Relaxed structures: Ta2Mo

In Ta2Mo, a fraction x of the Mo atoms was replaced by V. Every composition used one cell of 12 atoms with 4 of these sites, and the atoms and the lattice relaxed.

Ta2Mo (P4/mmm), relaxed in r2SCAN (our DFT code):
{"group": "P4/mmm", "cell": {"a": 3.235, "c": 9.805}, "sites": [["Mo", "2h", 0.5, 0.5, 0.1656], ["Ta", "1a", 0, 0, 0], ["Ta", "1d", 0.5, 0.5, 0.5], ["Ta", "2g", 0, 0, 0.3233]]}

Ta2Mo (P4/mmm), relaxed in PBEsol (our DFT code):
{"group": "P4/mmm", "cell": {"a": 3.214, "c": 9.739}, "sites": [["Mo", "2h", 0.5, 0.5, 0.1655], ["Ta", "1a", 0, 0, 0], ["Ta", "1d", 0.5, 0.5, 0.5], ["Ta", "2g", 0, 0, 0.3241]]}

Ta2Mo (P4/mmm), relaxed in N12 (VASP):
{"group": "P4/mmm", "cell": {"a": 3.221, "c": 9.728}, "sites": [["Mo", "2g", 0, 0, 0.166], ["Ta", "1b", 0, 0, 0.5], ["Ta", "1c", 0.5, 0.5, 0], ["Ta", "2h", 0.5, 0.5, 0.3242]]}

Ta2Mo (P4/mmm), relaxed in r2SCAN+D3(BJ)-ATM (our DFT code):
{"group": "P4/mmm", "cell": {"a": 3.227, "c": 9.784}, "sites": [["Mo", "2h", 0.5, 0.5, 0.1655], ["Ta", "1a", 0, 0, 0], ["Ta", "1d", 0.5, 0.5, 0.5], ["Ta", "2g", 0, 0, 0.3234]]}

Ta2Mo (P4/mmm), relaxed in HSE06 (our DFT code):
{"group": "P4/mmm", "cell": {"a": 3.222, "c": 9.86}, "sites": [["Mo", "2g", 0, 0, 0.1652], ["Ta", "1b", 0, 0, 0.5], ["Ta", "1c", 0.5, 0.5, 0], ["Ta", "2h", 0.5, 0.5, 0.3205]]}

Ta2Mo (P4/mmm), relaxed in HISS (our DFT code):
{"group": "P4/mmm", "cell": {"a": 3.215, "c": 9.889}, "sites": [["Mo", "2h", 0.5, 0.5, 0.1648], ["Ta", "1a", 0, 0, 0], ["Ta", "1d", 0.5, 0.5, 0.5], ["Ta", "2g", 0, 0, 0.3186]]}

Ta8VMo3 (I4mm), relaxed in PBEsol (our DFT code):
{"group": "I4mm", "cell": {"a": 4.537, "c": 19.388}, "sites": [["Mo", "2a", 0, 0, 0.4174], ["Mo", "2a", 0, 0, 0.5826], ["Mo", "2a", 0, 0, 0.9187], ["Ta", "2a", 0, 0, 0.2484], ["Ta", "2a", 0, 0, 0.7502], ["Ta", "4b", 0, 0.5, 0.0004], ["Ta", "4b", 0, 0.5, 0.1612], ["Ta", "4b", 0, 0.5, 0.338], ["V", "2a", 0, 0, 0.0833]]}

Ta8VMo3 (I4mm), relaxed in HISS (our DFT code):
{"group": "I4mm", "cell": {"a": 4.56, "c": 19.541}, "sites": [["Mo", "2a", 0, 0, 0.4178], ["Mo", "2a", 0, 0, 0.5822], ["Mo", "2a", 0, 0, 0.9193], ["Ta", "2a", 0, 0, 0.2477], ["Ta", "2a", 0, 0, 0.7502], ["Ta", "4b", 0, 0.5, 0.0003], ["Ta", "4b", 0, 0.5, 0.1581], ["Ta", "4b", 0, 0.5, 0.3406], ["V", "2a", 0, 0, 0.0851]]}

Ta4VMo (I4/mmm), relaxed in PBEsol (our DFT code):
{"group": "I4/mmm", "cell": {"a": 4.526, "c": 19.319}, "sites": [["Mo", "4e", 0, 0, 0.3311], ["Ta", "2a", 0, 0, 0], ["Ta", "2b", 0, 0, 0.5], ["Ta", "4d", 0, 0.5, 0.25], ["Ta", "8g", 0, 0.5, 0.0887], ["V", "4e", 0, 0, 0.1669]]}

Ta4VMo (I4/mmm), relaxed in N12 (VASP):
{"group": "I4/mmm", "cell": {"a": 4.53, "c": 19.333}, "sites": [["Mo", "4e", 0, 0, 0.3313], ["Ta", "2a", 0, 0, 0], ["Ta", "2b", 0, 0, 0.5], ["Ta", "4d", 0, 0.5, 0.25], ["Ta", "8g", 0, 0.5, 0.0887], ["V", "4e", 0, 0, 0.1668]]}

Ta4VMo (I4/mmm), relaxed in r2SCAN+D3(BJ)-ATM (our DFT code):
{"group": "I4/mmm", "cell": {"a": 4.543, "c": 19.423}, "sites": [["Mo", "4e", 0, 0, 0.331], ["Ta", "2a", 0, 0, 0], ["Ta", "2b", 0, 0, 0.5], ["Ta", "4d", 0, 0.5, 0.25], ["Ta", "8g", 0, 0.5, 0.0892], ["V", "4e", 0, 0, 0.1668]]}

Ta4VMo (I4/mmm), relaxed in HSE06 (our DFT code):
{"group": "I4/mmm", "cell": {"a": 4.546, "c": 19.52}, "sites": [["Mo", "4e", 0, 0, 0.331], ["Ta", "2a", 0, 0, 0], ["Ta", "2b", 0, 0, 0.5], ["Ta", "4d", 0, 0.5, 0.25], ["Ta", "8g", 0, 0.5, 0.0909], ["V", "4e", 0, 0, 0.1663]]}

Ta4VMo (I4/mmm), relaxed in HISS (our DFT code):
{"group": "I4/mmm", "cell": {"a": 4.556, "c": 19.419}, "sites": [["Mo", "4e", 0, 0, 0.3307], ["Ta", "2a", 0, 0, 0], ["Ta", "2b", 0, 0, 0.5], ["Ta", "4d", 0, 0.5, 0.25], ["Ta", "8g", 0, 0.5, 0.0918], ["V", "4e", 0, 0, 0.1662]]}

Ta8V3Mo (I4mm), relaxed in PBEsol (our DFT code):
{"group": "I4mm", "cell": {"a": 4.515, "c": 19.227}, "sites": [["Mo", "2a", 0, 0, 0.0809], ["Ta", "2a", 0, 0, 0.2515], ["Ta", "2a", 0, 0, 0.7502], ["Ta", "4b", 0, 0.5, 0.1613], ["Ta", "4b", 0, 0.5, 0.3397], ["Ta", "4b", 0, 0.5, 0.4994], ["V", "2a", 0, 0, 0.4192], ["V", "2a", 0, 0, 0.5806], ["V", "2a", 0, 0, 0.9167]]}

Ta8V3Mo (I4mm), relaxed in HISS (our DFT code):
{"group": "I4mm", "cell": {"a": 4.572, "c": 19.175}, "sites": [["Mo", "2a", 0, 0, 0.0808], ["Ta", "2a", 0, 0, 0.2515], ["Ta", "2a", 0, 0, 0.7515], ["Ta", "4b", 0, 0.5, 0.158], ["Ta", "4b", 0, 0.5, 0.3433], ["Ta", "4b", 0, 0.5, 0.4991], ["V", "2a", 0, 0, 0.4254], ["V", "2a", 0, 0, 0.574], ["V", "2a", 0, 0, 0.9159]]}

Ta2V (P4/mmm), relaxed in r2SCAN (our DFT code):
{"group": "P4/mmm", "cell": {"a": 3.202, "c": 9.67}, "sites": [["Ta", "1a", 0, 0, 0], ["Ta", "1d", 0.5, 0.5, 0.5], ["Ta", "2g", 0, 0, 0.3198], ["V", "2h", 0.5, 0.5, 0.1613]]}

Ta2V (P4/mmm), relaxed in PBEsol (our DFT code):
{"group": "P4/mmm", "cell": {"a": 3.181, "c": 9.584}, "sites": [["Ta", "1a", 0, 0, 0], ["Ta", "1d", 0.5, 0.5, 0.5], ["Ta", "2g", 0, 0, 0.3205], ["V", "2h", 0.5, 0.5, 0.1615]]}

Ta2V (P4/mmm), relaxed in N12 (VASP):
{"group": "P4/mmm", "cell": {"a": 3.18, "c": 9.603}, "sites": [["Ta", "1b", 0, 0, 0.5], ["Ta", "1c", 0.5, 0.5, 0], ["Ta", "2h", 0.5, 0.5, 0.3204], ["V", "2g", 0, 0, 0.1622]]}

Ta2V (P4/mmm), relaxed in r2SCAN+D3(BJ)-ATM (our DFT code):
{"group": "P4/mmm", "cell": {"a": 3.193, "c": 9.638}, "sites": [["Ta", "1b", 0, 0, 0.5], ["Ta", "1c", 0.5, 0.5, 0], ["Ta", "2h", 0.5, 0.5, 0.3198], ["V", "2g", 0, 0, 0.1613]]}

Ta2V (P4/mmm), relaxed in HSE06 (our DFT code):
{"group": "P4/mmm", "cell": {"a": 3.199, "c": 9.68}, "sites": [["Ta", "1a", 0, 0, 0], ["Ta", "1d", 0.5, 0.5, 0.5], ["Ta", "2g", 0, 0, 0.3166], ["V", "2h", 0.5, 0.5, 0.1617]]}

Ta2V (P4/mmm), relaxed in HISS (our DFT code):
{"group": "P4/mmm", "cell": {"a": 3.231, "c": 9.504}, "sites": [["Ta", "1a", 0, 0, 0], ["Ta", "1d", 0.5, 0.5, 0.5], ["Ta", "2g", 0, 0, 0.3134], ["V", "2h", 0.5, 0.5, 0.1574]]}
